Crystal record: Ta2CrC3 (Immm)

Ta2CrC3 was derived from Ta2VC3 (Immm; itself made from TaC by substitution) by replacing V by Cr.

How was it computed?
PBEsol: plane-wave DFT (our DFT code), gave the structure
MACE-MPA-0: machine-learned potential, relaxed for itself
RPBE: plane-wave DFT (VASP), at the PBEsol geometry

Computing times, on virtual CPUs of a shared Intel Xeon (Granite Rapids) server
Method | k-points | One run
PBEsol (our DFT code) | 11×11×11 | 3.5 min on 1 CPU
RPBE (VASP) | 11×11×11 | not given
MACE-MPA-0 | n/a | under 1 s on 1 CPU
One run is the wall time to compute the 6-atom cell from scratch, at fixed geometry with those k-points, plus any analysis of its bands, orbitals and charges, which differs between methods.

The density of states is a broadened average over interpolated bands, and can be 20% or more from the value at the Fermi level itself. The formation energy's elemental references include diamond-cubic C. Bulk Ta2CrC3 was computed with parallel spins. At its relaxed geometry under PBEsol, the lower of two antiparallel starts ends within 15 meV per magnetic atom, so the true order is left open.

Where are the atoms?
data_Ta2CrC3
_symmetry_space_group_name_H-M 'Immm'
_symmetry_Int_Tables_number 71
_cell_length_a 3.095
_cell_length_b 4.367
_cell_length_c 9.152
_cell_angle_alpha 90
_cell_angle_beta 90
_cell_angle_gamma 90
loop_
_atom_site_label
_atom_site_fract_x
_atom_site_fract_y
_atom_site_fract_z
C1 0 0.5 0
C2 0.5 0 0.1608
Cr1 0 0 0
Ta1 0 0 0.3357

What is known of its stability?
At 0 K, MACE-MPA-0 finds it unstable, with imaginary vibration at the zone centre (down to 73i cm⁻¹).

What does the calculation predict?
Property | PBEsol | MACE-MPA-0 | RPBE
Formation energy (eV/atom) | −0.381 | −0.377 | n/a
Spin moment per atom (μB) | 0.34 | n/a | 0.37
Volume per atom (Å³) | 10.31 | 10.36 | n/a
Bulk modulus (GPa) | n/a | 308 | n/a
Density of states at E_F (states/eV per atom) | 0.38 | n/a | 0.30

It has no band gap in PBEsol, and the states at the Fermi level are mainly Cr d and Ta d.